Orthorhombic Sc3Zr2TiCo6 from first principles

This crystal was built from ScTiCo2 (P4/mmm) by replacing 66.7% of the Ti by Zr in an ordered pattern.

Method
The geometry is from r2SCAN (500 eV cutoff) under symmetry constraints. Values from PBEsol and the machine-learned potential PET-OMat-S follow a separate relaxation.

Computing times, on virtual CPUs of a shared AMD EPYC server
Method | k-points | One run
r2SCAN | 8×5×8 | 2.6 min on 2 CPUs
PBEsol | 8×5×8 | 2.6 min on 1 CPU
PET-OMat-S | n/a | under 1 s on 1 CPU
PBEsol+DMFT (w2dynamics) | 8×6×8 | not given
One run is the wall time to compute the 12-atom cell from scratch, at fixed geometry with those k-points, plus any analysis of its bands, orbitals and charges, which differs between methods. DMFT's k-points and times are for primitive cells, which can have fewer atoms, and one run covers its bands and all the iterations of its loop.

r2SCAN tends to overstate a metal's moments. The density of states is a broadened average over interpolated bands, and can be 20% or more from the value at the Fermi level itself. Bulk Sc3Zr2TiCo6 was computed with parallel spins. At its relaxed geometry under PBEsol, the lower of two antiparallel starts ends within 15 meV per magnetic atom, so the true order is left open. That test may not hold for r2SCAN, which finds much larger moments.

Structure
Orthorhombic, Cmmm (No. 65), with a = 4.435 Å, b = 13.308 Å, c = 6.320 Å
Sc 4i (0, 0.3330, 0), 2a (0, 0, 0)
Zr 4j (0, 0.3357, 1/2)
Ti 2d (0, 0, 1/2)
Co 8n (0, 0.1627, 0.261), 4l (0, 1/2, 0.264)

Properties
Property | Method and value
Formation energy (eV/atom) | PBEsol gives −0.357, PET-OMat-S gives −0.362
Spin moment per atom (μB) | PBEsol gives 0.23
Volume per atom (Å³) | PBEsol gives 14.70, PET-OMat-S gives 15.36
Bulk modulus (GPa) | PBEsol gives 137, PET-OMat-S gives 121
Density of states within 0.4 eV of E_F (states/eV per atom) | PBEsol gives 0.78

The hybrid HSE06 in a DFT program has no result, as its electronic state failed the program's own checks. Dynamical mean-field theory (PBEsol+DMFT in w2dynamics; U = 7.3 eV and J = 0.88 eV on Co d; U = 3.7 eV and J = 0.57 eV on Ti d) describes the paramagnet at 600 K. Such results depend on U and J. The paramagnet is a Fermi liquid. It has a mass enhancement of 1.7 and no large unscreened d moment.

Stability
At 0 K, r2SCAN finds no imaginary vibration at the zone centre. Its r2SCAN energy of mixing from ScTiCo2 and ScZrCo2 in the P4/mmm structure is +11 meV/atom.